Relaxed structures: La6Al2O

One point defect at a time was put into La6Al2O: Al vacancy; La-on-Al antisite; Al-on-La antisite. The perfect cell has 36 atoms. Its lattice was held, and the atoms relaxed.

A neutral Al vacancy in La6Al2O (Fm-3m), 36-atom cell, relaxed in r2SCAN:
{"group": "P-43m", "cell": {"a": 10.118}, "sites": [["Al", "1a", 0, 0, 0], ["Al", "3c", 0, 0.5, 0.5], ["Al", "3d", 0, 0, 0.5], ["La", "12i", 0.0003, 0.2502, 0.7498], ["La", "12i", 0.2429, 0.2429, 0.5037], ["O", "4e", 0.2495, 0.2495, 0.7505]]}

A neutral Al vacancy in La6Al2O (Fm-3m), 36-atom cell, relaxed in PBEsol:
{"group": "P-43m", "cell": {"a": 9.926}, "sites": [["Al", "1a", 0, 0, 0], ["Al", "3c", 0, 0.5, 0.5], ["Al", "3d", 0, 0, 0.5], ["La", "12i", 0.001, 0.2501, 0.2501], ["La", "12i", 0.2434, 0.2434, 0.5025], ["O", "4e", 0.2494, 0.2494, 0.7506]]}

A neutral La-on-Al antisite in La6Al2O (Fm-3m), 36-atom cell, relaxed in r2SCAN:
{"group": "P-43m", "cell": {"a": 10.118}, "sites": [["Al", "1a", 0, 0, 0], ["Al", "3c", 0, 0.5, 0.5], ["Al", "3d", 0, 0, 0.5], ["La", "1b", 0.5, 0.5, 0.5], ["La", "12i", 0.0011, 0.254, 0.254], ["La", "12i", 0.2456, 0.2456, 0.5041], ["O", "4e", 0.241, 0.241, 0.759]]}

A neutral La-on-Al antisite in La6Al2O (Fm-3m), 36-atom cell, relaxed in PBEsol:
{"group": "P-43m", "cell": {"a": 9.926}, "sites": [["Al", "1a", 0, 0, 0], ["Al", "3c", 0, 0.5, 0.5], ["Al", "3d", 0, 0, 0.5], ["La", "1b", 0.5, 0.5, 0.5], ["La", "12i", 0.0021, 0.2533, 0.2533], ["La", "12i", 0.2454, 0.2454, 0.5027], ["O", "4e", 0.2428, 0.2428, 0.7572]]}

A neutral Al-on-La antisite in La6Al2O (Fm-3m), 36-atom cell, relaxed in r2SCAN:
{"group": "P4mm", "cell": {"a": 10.118, "c": 10.118}, "sites": [["Al", "1b", 0.5, 0.5, 0.7506], ["Al", "4d", 0.2479, 0.2479, 0.7518], ["Al", "4d", 0.2506, 0.2506, 0.2516], ["La", "1a", 0, 0, 0.2491], ["La", "1a", 0, 0, 0.7547], ["La", "1b", 0.5, 0.5, 0.2396], ["La", "2c", 0, 0.5, 0.255], ["La", "2c", 0, 0.5, 0.7496], ["La", "4e", 0, 0.2501, 0.9902], ["La", "4e", 0, 0.2542, 0.502], ["La", "4f", 0.2569, 0.5, 0.9976], ["La", "4f", 0.2589, 0.5, 0.5229], ["O", "1a", 0, 0, 0.0087], ["O", "1b", 0.5, 0.5, 0.9335], ["O", "2c", 0, 0.5, 0.4948]]}

A neutral Al-on-La antisite in La6Al2O (Fm-3m), 36-atom cell, relaxed in PBEsol:
{"group": "P4mm", "cell": {"a": 9.926, "c": 9.926}, "sites": [["Al", "1b", 0.5, 0.5, 0.749], ["Al", "4d", 0.2493, 0.2493, 0.7525], ["Al", "4d", 0.251, 0.251, 0.2521], ["La", "1a", 0, 0, 0.25], ["La", "1a", 0, 0, 0.7507], ["La", "1b", 0.5, 0.5, 0.2397], ["La", "2c", 0, 0.5, 0.2534], ["La", "2c", 0, 0.5, 0.7496], ["La", "4e", 0, 0.25, 0.9925], ["La", "4e", 0, 0.252, 0.5037], ["La", "4f", 0.2548, 0.5, 0.9981], ["La", "4f", 0.2581, 0.5, 0.5195], ["O", "1a", 0, 0, 0.004], ["O", "1b", 0.5, 0.5, 0.9381], ["O", "2c", 0, 0.5, 0.4948]]}
